Relaxed structures: WAlO4

In WAlO4, one W atom in 4 was replaced by Ag or In. All runs used one cell of 24 atoms, in which the atoms and the lattice relaxed.

WAlO4 (Cmmm), relaxed in GAM (VASP):
{"group": "Cmmm", "cell": {"a": 6.383, "b": 6.719, "c": 2.855}, "sites": [["Al", "2a", 0, 0, 0], ["O", "4h", 0.1988, 0, 0.5], ["O", "4i", 0, 0.2863, 0], ["W", "2c", 0, 0.5, 0.5]]}

Ag substituting for W in WAlO4 (Cmmm), 1 in 4, relaxed in r2SCAN (VASP):
{"group": "Immm", "cell": {"a": 6.352, "b": 6.661, "c": 11.757}, "sites": [["Ag", "2d", 0, 0.5, 0], ["Al", "4i", 0, 0, 0.1284], ["Al", "4i", 0, 0, 0.3793], ["O", "4e", 0.193, 0, 0], ["O", "4f", 0.1792, 0, 0.5], ["O", "8l", 0, 0.2776, 0.1478], ["O", "8l", 0, 0.3092, 0.3776], ["O", "8m", 0.1969, 0, 0.2534], ["W", "2b", 0, 0.5, 0.5], ["W", "4j", 0, 0.5, 0.2378]]}

Ag substituting for W in WAlO4 (Cmmm), 1 in 4, relaxed in PBEsol (VASP):
{"group": "Immm", "cell": {"a": 6.355, "b": 6.686, "c": 11.711}, "sites": [["Ag", "2d", 0, 0.5, 0], ["Al", "4i", 0, 0, 0.128], ["Al", "4i", 0, 0, 0.3788], ["O", "4e", 0.1936, 0, 0], ["O", "4f", 0.1802, 0, 0.5], ["O", "8l", 0, 0.2775, 0.1476], ["O", "8l", 0, 0.3094, 0.3774], ["O", "8m", 0.1972, 0, 0.253], ["W", "2b", 0, 0.5, 0.5], ["W", "4j", 0, 0.5, 0.2379]]}

Ag substituting for W in WAlO4 (Cmmm), 1 in 4, relaxed in GAM (VASP):
{"group": "Immm", "cell": {"a": 6.416, "b": 6.761, "c": 11.887}, "sites": [["Ag", "2d", 0, 0.5, 0], ["Al", "4i", 0, 0, 0.1284], ["Al", "4i", 0, 0, 0.3791], ["O", "4e", 0.1912, 0, 0], ["O", "4f", 0.1755, 0, 0.5], ["O", "8l", 0, 0.2817, 0.1507], ["O", "8l", 0, 0.3119, 0.3794], ["O", "8m", 0.1967, 0, 0.2529], ["W", "2b", 0, 0.5, 0.5], ["W", "4j", 0, 0.5, 0.2383]]}

In substituting for W in WAlO4 (Cmmm), 1 in 4, relaxed in r2SCAN (VASP):
{"group": "Immm", "cell": {"a": 6.355, "b": 6.545, "c": 11.861}, "sites": [["Al", "4i", 0, 0, 0.1293], ["Al", "4i", 0, 0, 0.3806], ["In", "2d", 0, 0.5, 0], ["O", "4e", 0.1953, 0, 0], ["O", "4f", 0.1845, 0, 0.5], ["O", "8l", 0, 0.2883, 0.1424], ["O", "8l", 0, 0.2978, 0.3754], ["O", "8m", 0.1967, 0, 0.2506], ["W", "2b", 0, 0.5, 0.5], ["W", "4j", 0, 0.5, 0.2495]]}

In substituting for W in WAlO4 (Cmmm), 1 in 4, relaxed in PBEsol (VASP):
{"group": "Immm", "cell": {"a": 6.36, "b": 6.571, "c": 11.823}, "sites": [["Al", "4i", 0, 0, 0.1289], ["Al", "4i", 0, 0, 0.3799], ["In", "2d", 0, 0.5, 0], ["O", "4e", 0.1957, 0, 0], ["O", "4f", 0.1847, 0, 0.5], ["O", "8l", 0, 0.2886, 0.143], ["O", "8l", 0, 0.2976, 0.3761], ["O", "8m", 0.1969, 0, 0.2503], ["W", "2b", 0, 0.5, 0.5], ["W", "4j", 0, 0.5, 0.2503]]}

In substituting for W in WAlO4 (Cmmm), 1 in 4, relaxed in GAM (VASP):
{"group": "Immm", "cell": {"a": 6.41, "b": 6.639, "c": 11.959}, "sites": [["Al", "4i", 0, 0, 0.1299], ["Al", "4i", 0, 0, 0.3812], ["In", "2d", 0, 0.5, 0], ["O", "4e", 0.195, 0, 0], ["O", "4f", 0.1837, 0, 0.5], ["O", "8l", 0, 0.2915, 0.1439], ["O", "8l", 0, 0.2997, 0.3763], ["O", "8m", 0.1969, 0, 0.2497], ["W", "2b", 0, 0.5, 0.5], ["W", "4j", 0, 0.5, 0.2494]]}
